Relaxed structures: Ti2HgBr4

Films of Ti2HgBr4 with (010) faces were cut to different thicknesses. Each has the bulk's composition, and bare surfaces. Indices refer to the conventional cell of the ordered crystal (C2/m). The in-plane lattice was held at the bulk's, and all atoms relaxed.

The (010) surface of Ti2HgBr4 (C2/m), 3.4 Å film, relaxed in PBEsol:
14
Lattice="6.0931 0.1766 0 -0.294 19.0825 0 0 0 14.721" pbc="T T F"
Br 5.979 4.606 5.447
Br -0.179 14.653 5.447
Br 2.787 6.751 7.031
Br 3.012 12.508 7.031
Hg -0.147 9.541 7.242
Ti 1.438 4.707 7.34
Ti 4.362 14.552 7.34
Ti 4.509 5.011 7.381
Ti 1.291 14.248 7.381
Hg 0 0 7.479
Br 3.159 2.967 7.69
Br 2.64 16.292 7.69
Br -0.032 5.112 9.274
Br 5.832 14.147 9.274

The (010) surface of Ti2HgBr4 (C2/m), 3.4 Å film, relaxed in r2SCAN:
14
Lattice="6.1993 0.0295 0 -0.7703 19.4473 0 0 0 14.721" pbc="T T F"
Br 6.006 4.481 5.452
Br -0.577 14.996 5.452
Br 2.889 6.785 6.96
Br 2.54 12.691 6.96
Hg -0.385 9.724 7.347
Hg 0 0 7.374
Ti 1.354 4.862 7.36
Ti 4.461 4.891 7.361
Ti 0.968 14.586 7.361
Ti 4.075 14.615 7.36
Br 2.926 2.968 7.762
Br 2.503 16.509 7.762
Br -0.192 5.272 9.269
Br 5.621 14.204 9.269

The (010) surface of Ti2HgBr4 (C2/m), 5.2 Å film, relaxed in PBEsol:
21
Lattice="6.0931 0.1766 0 -0.294 19.0825 0 0 0 16.442" pbc="T T F"
Hg -0.147 9.541 5.207
Br 0.426 4.233 6.338
Br 2.558 7.151 6.318
Br 3.241 12.108 6.318
Br 5.374 15.026 6.338
Ti 4.366 5.601 6.948
Ti 1.433 13.658 6.948
Hg 0 0 8.221
Br 3.458 3.685 8.221
Ti 1.829 5.634 8.221
Br 5.628 7.379 8.221
Br 0.171 11.88 8.221
Ti 3.97 13.625 8.221
Br 2.342 15.574 8.221
Ti 4.366 5.601 9.494
Ti 1.433 13.658 9.494
Br 0.426 4.233 10.104
Br 2.558 7.151 10.124
Br 3.241 12.108 10.124
Br 5.374 15.026 10.104
Hg -0.147 9.541 11.235

The (010) surface of Ti2HgBr4 (C2/m), 5.2 Å film, relaxed in r2SCAN:
21
Lattice="6.1993 0.0295 0 -0.7703 19.4473 0 0 0 16.442" pbc="T T F"
Hg -0.385 9.724 4.954
Br 0.487 4.638 6.313
Br 2.757 7.506 6.284
Br 2.672 11.971 6.284
Br 4.942 14.839 6.313
Ti 4.534 5.903 6.95
Ti 0.895 13.574 6.95
Hg 0 0 8.221
Br 3.579 3.964 8.221
Ti 2.01 5.998 8.221
Br 5.868 7.673 8.221
Br -0.439 11.804 8.221
Ti 3.419 13.479 8.221
Br 1.85 15.513 8.221
Ti 4.534 5.903 9.492
Ti 0.895 13.574 9.492
Br 0.487 4.638 10.129
Br 4.942 14.839 10.129
Br 2.757 7.506 10.158
Br 2.672 11.971 10.158
Hg -0.385 9.724 11.488

The (010) surface of Ti2HgBr4 (C2/m), 6.9 Å film, relaxed in PBEsol:
28
Lattice="6.0931 0.1766 0 -0.294 19.0825 0 0 0 18.1631" pbc="T T F"
Br 0.376 4.96 6.02
Br 5.424 14.3 6.02
Hg 0 0 6.822
Hg -0.147 9.541 6.784
Ti 4.447 5.725 7.319
Br 2.63 7.374 7.298
Br 3.169 11.885 7.298
Ti 1.352 13.534 7.319
Br 3.365 3.512 7.45
Br 2.434 15.747 7.45
Ti 1.718 5.157 8.5
Ti 4.081 14.102 8.5
Br 0.332 2.961 8.957
Br 5.467 16.298 8.957
Br 5.614 6.756 9.206
Br 0.185 12.503 9.206
Ti 4.228 4.561 9.663
Ti 1.572 14.698 9.663
Br 2.581 6.206 10.713
Br 3.218 13.053 10.713
Ti 1.499 3.993 10.844
Ti 4.3 15.266 10.844
Br 3.316 2.344 10.865
Br 2.483 16.915 10.865
Hg -0.147 9.541 11.341
Hg 0 0 11.379
Br 5.571 4.758 12.143
Br 0.229 14.501 12.143

The (010) surface of Ti2HgBr4 (C2/m), 6.9 Å film, relaxed in r2SCAN:
28
Lattice="6.1993 0.0295 0 -0.7703 19.4473 0 0 0 18.1631" pbc="T T F"
Br 0.201 5.072 5.991
Br 5.228 14.405 5.991
Hg 0 0 6.783
Hg -0.385 9.724 6.754
Ti 4.394 5.734 7.314
Br 2.594 7.421 7.287
Br 2.835 12.056 7.287
Ti 1.035 13.743 7.314
Br 3.25 3.523 7.374
Br 2.179 15.954 7.374
Ti 1.662 5.203 8.537
Ti 3.767 14.274 8.537
Br 0.167 3.013 8.964
Br 5.262 16.464 8.964
Br 5.647 6.74 9.199
Br -0.218 12.737 9.199
Ti 4.152 4.55 9.626
Ti 1.277 14.926 9.626
Ti 1.42 4.019 10.849
Br 2.564 6.23 10.789
Br 2.865 13.247 10.789
Ti 4.009 15.458 10.849
Br 3.221 2.332 10.876
Br 2.208 17.145 10.876
Hg 0 0 11.409
Hg -0.385 9.724 11.38
Br 5.613 4.681 12.172
Br -0.184 14.796 12.172

The (010) surface of Ti2HgBr4 (C2/m), 8.6 Å film, relaxed in PBEsol:
35
Lattice="6.0931 0.1766 0 -0.294 19.0825 0 0 0 19.8841" pbc="T T F"
Br 2.448 6.331 6.334
Br 3.351 12.928 6.334
Br 0.237 3.43 6.356
Br 5.562 15.829 6.356
Hg -0.147 9.541 6.764
Ti 4.157 4.761 7.065
Ti 1.642 14.498 7.065
Hg 0 0 8.32
Br 3.345 2.816 8.296
Ti 1.74 4.781 8.257
Br 5.479 6.42 8.278
Br 0.32 12.839 8.278
Ti 4.059 14.478 8.257
Br 2.454 16.443 8.296
Br 0.347 3.29 9.942
Ti 4.09 4.744 9.942
Br 2.33 6.627 9.942
Hg -0.147 9.541 9.942
Br 3.469 12.632 9.942
Ti 1.709 14.516 9.942
Br 5.452 15.969 9.942
Hg 0 0 11.564
Br 3.345 2.816 11.588
Ti 1.74 4.781 11.627
Br 5.479 6.42 11.606
Br 0.32 12.839 11.606
Ti 4.059 14.478 11.627
Br 2.454 16.443 11.588
Ti 4.157 4.761 12.819
Ti 1.642 14.498 12.819
Hg -0.147 9.541 13.12
Br 0.237 3.43 13.528
Br 2.448 6.331 13.55
Br 3.351 12.928 13.55
Br 5.562 15.829 13.528

The (010) surface of Ti2HgBr4 (C2/m), 8.6 Å film, relaxed in r2SCAN:
35
Lattice="6.1993 0.0295 0 -0.7703 19.4473 0 0 0 19.8841" pbc="T T F"
Br 2.431 6.341 6.249
Br 2.998 13.136 6.249
Br 0.065 3.513 6.292
Br 5.364 15.964 6.292
Hg -0.385 9.724 6.594
Ti 4.102 4.748 7.054
Ti 1.327 14.729 7.054
Hg 0 0 8.239
Br 3.26 2.757 8.249
Ti 1.705 4.803 8.223
Br 5.5 6.391 8.243
Br -0.071 13.085 8.243
Ti 3.724 14.674 8.223
Br 2.169 16.72 8.249
Br 0.224 3.354 9.942
Ti 4.057 4.713 9.942
Br 2.304 6.656 9.942
Hg -0.385 9.724 9.942
Br 3.125 12.821 9.942
Ti 1.372 14.764 9.942
Br 5.205 16.123 9.942
Hg 0 0 11.645
Br 3.26 2.757 11.636
Br 5.5 6.391 11.641
Br -0.071 13.085 11.641
Br 2.169 16.72 11.636
Ti 1.705 4.803 11.661
Ti 3.724 14.674 11.661
Ti 4.102 4.748 12.83
Ti 1.327 14.729 12.83
Hg -0.385 9.724 13.29
Br 0.065 3.513 13.592
Br 2.431 6.341 13.635
Br 2.998 13.136 13.635
Br 5.364 15.964 13.592
